MgMnRu4Ga2 (P4/mmm)

The starting structure is a calculated one from the Open Quantum Materials Database.

How was it computed?
PBEsol: plane-wave DFT (VASP), gave the structure
PET-OMat-S: machine-learned potential, relaxed for itself

Computing times, on virtual CPUs of a shared Intel Xeon server
Method | k-points | One run
PBEsol (VASP) | 9×9×6 | not given
r2SCAN+rVV10 (VASP) | 9×9×6 | not given
PET-OMat-S | n/a | under 1 s on 1 CPU
PBEsol+DMFT (w2dynamics) | 10×10×8 | 14 min on 8 CPUs
One run is the wall time to compute the 8-atom cell from scratch, at fixed geometry with those k-points, plus any analysis of its bands, orbitals and charges, which differs between methods. DMFT's k-points and times are for primitive cells, which can have fewer atoms, and one run covers its bands and all the iterations of its loop.

The formation energy's elemental references include antiferromagnetic fcc Mn. The anisotropy is the energy with the spins across an axis, as a mean over such directions, less that with them along it. Here that axis is the crystal's main axis of symmetry. It is the spin-orbit part alone, with no dipolar or shape energy, for a perfectly ordered crystal at 0 K, from the magnetic force theorem on a finer k-mesh than the one listed (in the first method, 15×15×11). In tests on 17 metals, PBEsol gave the measured sign for 16, but came within a factor of two for only 10. Bulk MgMnRu4Ga2 was computed with parallel spins. At its relaxed geometry under PBEsol, one antiparallel start ends within 15 meV per magnetic atom, so the true order is left open.

Where are the atoms?
data_MgMnRu4Ga2
_symmetry_space_group_name_H-M 'P4/mmm'
_symmetry_Int_Tables_number 123
_cell_length_a 4.214
_cell_length_b 4.214
_cell_length_c 6.04
_cell_angle_alpha 90
_cell_angle_beta 90
_cell_angle_gamma 90
loop_
_atom_site_label
_atom_site_fract_x
_atom_site_fract_y
_atom_site_fract_z
Mg1 0 0 0
Mn1 0.5 0.5 0.5
Ga1 0 0 0.5
Ga2 0.5 0.5 0
Ru1 0 0.5 0.2607

What does the calculation predict?
Property | PBEsol | PET-OMat-S
Formation energy (eV/atom) | −0.151 | −0.157
Spin moment per atom (μB) | 0.25 | n/a
Volume per atom (Å³) | 13.41 | 13.93
Magnetocrystalline anisotropy (positive for an easy axis), in meV/atom | 0.015 | n/a

It has no band gap in PBEsol, and the states at the Fermi level are mainly Ru d. Dynamical mean-field theory (PBEsol+DMFT in w2dynamics; U = 6 eV and J = 0.76 eV on Mn d; U = 4.7 eV and J = 0.62 eV on Ru d) describes the paramagnet at 600 K. Such results depend on U and J. The paramagnet is a metal whose carriers scatter off the localised d electrons of Mn, so no mass enhancement is given. It has unscreened d moments of up to 2.8 μB.

What is known of its stability?
At 0 K, PBEsol finds no imaginary vibration at the zone centre.